Relaxed structures: SrWO4

Shear strain was applied to SrWO4 between [001] and [100]. The strain is the decrease of the right angle between them, in hundredths of a radian. Only the atoms relaxed in the strained cells.

SrWO4 (I41/a), relaxed in r2SCAN (VASP):
{"group": "I4_1/a", "origin": 2, "cell": {"a": 5.446, "c": 11.937}, "sites": [["O", "16f", 0.1427, 0.4851, 0.208], ["Sr", "4b", 0, 0.25, 0.625], ["W", "4a", 0, 0.25, 0.125]]}

SrWO4 (I41/a), relaxed in vdW-DF (SIESTA):
{"group": "I4_1/a", "origin": 2, "cell": {"a": 5.537, "c": 12.402}, "sites": [["O", "16f", 0.1339, 0.4889, 0.2057], ["Sr", "4b", 0, 0.25, 0.625], ["W", "4a", 0, 0.25, 0.125]]}

SrWO4 (I41/a), +1.5% shear strain between [001] and [100], relaxed in r2SCAN (VASP):
{"group": "P-1", "cell": {"a": 5.446, "b": 5.446, "c": 7.07, "alpha": 111.87, "beta": 112.65, "gamma": 90.0}, "sites": [["O", "2i", 0.1503, 0.8069, 0.5845], ["O", "2i", 0.2215, 0.3491, 0.9147], ["O", "2i", 0.3065, 0.9343, 0.0824], ["O", "2i", 0.4345, 0.2769, 0.5836], ["Sr", "2i", 0.1253, 0.3755, 0.25], ["W", "2i", 0.3738, 0.1238, 0.7501]]}

SrWO4 (I41/a), +1.5% shear strain between [001] and [100], relaxed in PBEsol (VASP):
{"group": "P-1", "cell": {"a": 5.419, "b": 5.419, "c": 7.019, "alpha": 111.92, "beta": 112.71, "gamma": 90.0}, "sites": [["O", "2i", 0.0643, 0.6946, 0.9174], ["O", "2i", 0.1945, 0.8523, 0.4163], ["O", "2i", 0.2753, 0.4359, 0.5806], ["O", "2i", 0.3541, 0.2236, 0.9179], ["Sr", "2i", 0.3753, 0.1246, 0.25], ["W", "2i", 0.1235, 0.3763, 0.7498]]}

SrWO4 (I41/a), +1.5% shear strain between [001] and [100], relaxed in vdW-DF (SIESTA):
{"group": "P-1", "cell": {"a": 5.537, "b": 5.537, "c": 7.297, "alpha": 111.51, "beta": 112.3, "gamma": 90.0}, "sites": [["O", "2i", 0.1611, 0.8062, 0.5895], ["O", "2i", 0.2159, 0.3388, 0.9102], ["O", "2i", 0.3053, 0.9281, 0.0875], ["O", "2i", 0.4283, 0.2831, 0.5878], ["Sr", "2i", 0.1253, 0.3753, 0.2499], ["W", "2i", 0.374, 0.1243, 0.75]]}

SrWO4 (I41/a), +3% shear strain between [001] and [100], relaxed in r2SCAN (VASP):
{"group": "P-1", "cell": {"a": 5.446, "b": 5.446, "c": 7.036, "alpha": 111.2, "beta": 112.77, "gamma": 90.0}, "sites": [["O", "2i", 0.151, 0.8072, 0.5852], ["O", "2i", 0.2203, 0.348, 0.9134], ["O", "2i", 0.3062, 0.9342, 0.0807], ["O", "2i", 0.4347, 0.2765, 0.5833], ["Sr", "2i", 0.1257, 0.3759, 0.25], ["W", "2i", 0.3727, 0.1227, 0.7505]]}

SrWO4 (I41/a), +3% shear strain between [001] and [100], relaxed in PBEsol (VASP):
{"group": "P-1", "cell": {"a": 5.419, "b": 5.419, "c": 6.985, "alpha": 111.25, "beta": 112.82, "gamma": 90.0}, "sites": [["O", "2i", 0.0645, 0.6943, 0.9168], ["O", "2i", 0.1947, 0.8514, 0.4151], ["O", "2i", 0.2736, 0.436, 0.5785], ["O", "2i", 0.3542, 0.224, 0.9178], ["Sr", "2i", 0.3756, 0.1241, 0.2498], ["W", "2i", 0.1216, 0.3774, 0.7492]]}

SrWO4 (I41/a), +3% shear strain between [001] and [100], relaxed in vdW-DF (SIESTA):
{"group": "P-1", "cell": {"a": 5.537, "b": 5.538, "c": 7.263, "alpha": 110.83, "beta": 112.41, "gamma": 90.0}, "sites": [["O", "2i", 0.162, 0.8072, 0.5906], ["O", "2i", 0.215, 0.3382, 0.9092], ["O", "2i", 0.305, 0.9279, 0.0861], ["O", "2i", 0.4283, 0.2829, 0.5871], ["Sr", "2i", 0.1257, 0.3755, 0.2499], ["W", "2i", 0.3731, 0.1237, 0.7503]]}

SrWO4 (I41/a), +4.5% shear strain between [001] and [100], relaxed in r2SCAN (VASP):
{"group": "P-1", "cell": {"a": 5.446, "b": 5.447, "c": 7.002, "alpha": 110.52, "beta": 112.88, "gamma": 90.0}, "sites": [["O", "2i", 0.1519, 0.8077, 0.586], ["O", "2i", 0.2192, 0.3474, 0.9123], ["O", "2i", 0.3058, 0.9344, 0.0787], ["O", "2i", 0.435, 0.276, 0.5834], ["Sr", "2i", 0.1261, 0.3764, 0.2502], ["W", "2i", 0.3717, 0.1218, 0.7512]]}

SrWO4 (I41/a), +4.5% shear strain between [001] and [100], relaxed in PBEsol (VASP):
{"group": "P-1", "cell": {"a": 5.419, "b": 5.42, "c": 6.951, "alpha": 110.58, "beta": 112.94, "gamma": 90.0}, "sites": [["O", "2i", 0.0645, 0.694, 0.916], ["O", "2i", 0.1949, 0.8507, 0.414], ["O", "2i", 0.2716, 0.4363, 0.5762], ["O", "2i", 0.3542, 0.2246, 0.9174], ["Sr", "2i", 0.3758, 0.1237, 0.2496], ["W", "2i", 0.1196, 0.3785, 0.7482]]}

SrWO4 (I41/a), +4.5% shear strain between [001] and [100], relaxed in vdW-DF (SIESTA):
{"group": "P-1", "cell": {"a": 5.537, "b": 5.539, "c": 7.228, "alpha": 110.15, "beta": 112.52, "gamma": 90.0}, "sites": [["O", "2i", 0.1628, 0.8081, 0.5916], ["O", "2i", 0.2142, 0.3377, 0.9083], ["O", "2i", 0.3048, 0.9279, 0.0847], ["O", "2i", 0.4285, 0.2828, 0.5866], ["Sr", "2i", 0.126, 0.3757, 0.2498], ["W", "2i", 0.3722, 0.1231, 0.7507]]}
